Relaxed structures: CrTiCN

In CrTiCN at 7.5 GPa, every Cr atom was replaced by Mo or Hf. Each began in the structure of CrTiCN, and the atoms and the lattice relaxed at 7.5 GPa within its symmetry.

CrTiCN (R3m), at 7.5 GPa, spin-polarized, relaxed in LDA (VASP) (doubtful):
{"group": "R3m", "cell": {"a": 2.89, "c": 14.012}, "sites": [["C", "3a", 0, 0, 0.9951], ["Cr", "3a", 0, 0, 0.2543], ["N", "3a", 0, 0, 0.501], ["Ti", "3a", 0, 0, 0.7497]]}

CrTiCN (R3m), at 7.5 GPa, spin-polarized, relaxed in r2SCAN+rVV10 (our DFT code):
{"group": "R3m", "cell": {"a": 2.982, "c": 14.193}, "sites": [["C", "3a", 0, 0, 0.0032], ["Cr", "3a", 0, 0, 0.7469], ["N", "3a", 0, 0, 0.5001], ["Ti", "3a", 0, 0, 0.2498]]}

CrTiCN (R3m), at 7.5 GPa, spin-polarized, relaxed in OFR2 (VASP):
{"group": "R3m", "cell": {"a": 2.976, "c": 14.132}, "sites": [["C", "3a", 0, 0, 0.9962], ["Cr", "3a", 0, 0, 0.2528], ["N", "3a", 0, 0, 0.5004], ["Ti", "3a", 0, 0, 0.7505]]}

MoTiCN (R3m), at 7.5 GPa, relaxed in r2SCAN (our DFT code):
{"group": "R3m", "cell": {"a": 3.008, "c": 14.963}, "sites": [["C", "3a", 0, 0, 0.9977], ["Mo", "3a", 0, 0, 0.7447], ["N", "3a", 0, 0, 0.5042], ["Ti", "3a", 0, 0, 0.2535]]}

MoTiCN (R3m), at 7.5 GPa, relaxed in PBEsol (our DFT code):
{"group": "R3m", "cell": {"a": 2.99, "c": 14.836}, "sites": [["C", "3a", 0, 0, 0.9977], ["Mo", "3a", 0, 0, 0.7452], ["N", "3a", 0, 0, 0.504], ["Ti", "3a", 0, 0, 0.2531]]}

MoTiCN (R3m), at 7.5 GPa, relaxed in LDA (VASP):
{"group": "R3m", "cell": {"a": 2.976, "c": 14.752}, "sites": [["C", "3a", 0, 0, 0.9975], ["Mo", "3a", 0, 0, 0.7454], ["N", "3a", 0, 0, 0.504], ["Ti", "3a", 0, 0, 0.253]]}

MoTiCN (R3m), at 7.5 GPa, relaxed in r2SCAN+rVV10 (our DFT code):
{"group": "R3m", "cell": {"a": 3.003, "c": 14.936}, "sites": [["C", "3a", 0, 0, 0.0024], ["Mo", "3a", 0, 0, 0.2552], ["N", "3a", 0, 0, 0.4958], ["Ti", "3a", 0, 0, 0.7466]]}

MoTiCN (R3m), at 7.5 GPa, relaxed in OFR2 (VASP):
{"group": "R3m", "cell": {"a": 3.003, "c": 14.932}, "sites": [["C", "3a", 0, 0, 0.9975], ["Mo", "3a", 0, 0, 0.7451], ["N", "3a", 0, 0, 0.5044], ["Ti", "3a", 0, 0, 0.253]]}

MoTiCN (R3m), at 7.5 GPa, relaxed in HSE06 (our DFT code):
{"group": "R3m", "cell": {"a": 2.984, "c": 14.91}, "sites": [["C", "3a", 0, 0, 0.0029], ["Mo", "3a", 0, 0, 0.2552], ["N", "3a", 0, 0, 0.4957], ["Ti", "3a", 0, 0, 0.7462]]}

HfTiCN (R3m), at 7.5 GPa, relaxed in r2SCAN (our DFT code):
{"group": "R3m", "cell": {"a": 3.118, "c": 15.221}, "sites": [["C", "3a", 0, 0, 0.0042], ["Hf", "3a", 0, 0, 0.2505], ["N", "3a", 0, 0, 0.4968], ["Ti", "3a", 0, 0, 0.7485]]}

HfTiCN (R3m), at 7.5 GPa, relaxed in PBEsol (our DFT code):
{"group": "R3m", "cell": {"a": 3.098, "c": 15.114}, "sites": [["C", "3a", 0, 0, 0.0046], ["Hf", "3a", 0, 0, 0.2502], ["N", "3a", 0, 0, 0.4962], ["Ti", "3a", 0, 0, 0.749]]}

HfTiCN (R3m), at 7.5 GPa, relaxed in LDA (VASP):
{"group": "R3m", "cell": {"a": 3.079, "c": 15.009}, "sites": [["C", "3a", 0, 0, 0.0046], ["Hf", "3a", 0, 0, 0.25], ["N", "3a", 0, 0, 0.4963], ["Ti", "3a", 0, 0, 0.7491]]}

HfTiCN (R3m), at 7.5 GPa, relaxed in r2SCAN+rVV10 (our DFT code):
{"group": "R3m", "cell": {"a": 3.112, "c": 15.191}, "sites": [["C", "3a", 0, 0, 0.0043], ["Hf", "3a", 0, 0, 0.2504], ["N", "3a", 0, 0, 0.4967], ["Ti", "3a", 0, 0, 0.7486]]}

HfTiCN (R3m), at 7.5 GPa, relaxed in OFR2 (VASP):
{"group": "R3m", "cell": {"a": 3.108, "c": 15.159}, "sites": [["C", "3a", 0, 0, 0.9957], ["Hf", "3a", 0, 0, 0.7499], ["N", "3a", 0, 0, 0.5032], ["Ti", "3a", 0, 0, 0.2512]]}

HfTiCN (R3m), at 7.5 GPa, relaxed in HSE06 (our DFT code):
{"group": "R3m", "cell": {"a": 3.108, "c": 15.186}, "sites": [["C", "3a", 0, 0, 0.0049], ["Hf", "3a", 0, 0, 0.2505], ["N", "3a", 0, 0, 0.4961], ["Ti", "3a", 0, 0, 0.7485]]}
